Relaxed structures: BaMnGe

In BaMnGe, every Mn atom was replaced by Mg, Ti, Hf or W. Each began in the structure of BaMnGe, and the atoms and the lattice relaxed within its symmetry.

BaMgGe (P4/nmm), relaxed in PBE (VASP):
{"group": "P4/nmm", "origin": 2, "cell": {"a": 4.689, "c": 7.937}, "sites": [["Ba", "2c", 0.25, 0.25, 0.6636], ["Ge", "2c", 0.25, 0.25, 0.2074], ["Mg", "2a", 0.25, 0.75, 0]]}

BaTiGe (P4/nmm), relaxed in PBE (VASP):
{"group": "P4/nmm", "origin": 2, "cell": {"a": 4.313, "c": 10.424}, "sites": [["Ba", "2c", 0.25, 0.25, 0.7018], ["Ge", "2c", 0.25, 0.25, 0.1453], ["Ti", "2a", 0.25, 0.75, 0]]}

BaWGe (P4/nmm), held on the lattice of BaMnGe, relaxed in PBE (VASP):
{"group": "P4/nmm", "origin": 2, "cell": {"a": 4.329, "c": 9.468}, "sites": [["Ba", "2c", 0.25, 0.25, 0.6848], ["Ge", "2c", 0.25, 0.25, 0.1677], ["W", "2a", 0.25, 0.75, 0]]}
